Relaxed structures: HfTa2Si6

Biaxial strain was applied to HfTa2Si6 in the (010) plane. Positive strain is tensile. Indices refer to the conventional cell of the ordered crystal (C222). On the hexagonal axes of the simpler crystal in which Hf and Ta aren't told apart, (010) is of the type {10-10}. The atoms and the rest of the lattice relaxed, so that the only stress is the imposed one.

HfTa2Si6 (C222), +0.8% biaxial strain in the (010) plane, relaxed in PBE (VASP):
{"group": "C222", "cell": {"a": 4.907, "b": 8.351, "c": 6.731}, "sites": [["Hf", "2c", 0, 0.5, 0.5], ["Si", "4h", 0, 0.1562, 0.5], ["Si", "8l", 0.2406, 0.0819, 0.8366], ["Ta", "4k", 0.25, 0.25, 0.168]]}

HfTa2Si6 (C222), +1.6% biaxial strain in the (010) plane, relaxed in PBE (VASP):
{"group": "C222", "cell": {"a": 4.946, "b": 8.329, "c": 6.784}, "sites": [["Hf", "2c", 0, 0.5, 0.5], ["Si", "4h", 0, 0.1561, 0.5], ["Si", "8l", 0.2406, 0.0821, 0.8367], ["Ta", "4k", 0.25, 0.25, 0.1685]]}

HfTa2Si6 (C222), +2.4% biaxial strain in the (010) plane, relaxed in PBE (VASP):
{"group": "C222", "cell": {"a": 4.985, "b": 8.309, "c": 6.838}, "sites": [["Hf", "2c", 0, 0.5, 0.5], ["Si", "4h", 0, 0.156, 0.5], ["Si", "8l", 0.2406, 0.0822, 0.8367], ["Ta", "4k", 0.25, 0.25, 0.1689]]}

HfTa2Si6 (C222), +2.4% biaxial strain in the (010) plane, other dimensions held, relaxed in PBE (VASP):
{"group": "C222", "cell": {"a": 4.985, "b": 8.374, "c": 6.838}, "sites": [["Hf", "2c", 0, 0.5, 0.5], ["Si", "4h", 0, 0.156, 0.5], ["Si", "8l", 0.2407, 0.0821, 0.8369], ["Ta", "4k", 0.25, 0.25, 0.1686]]}
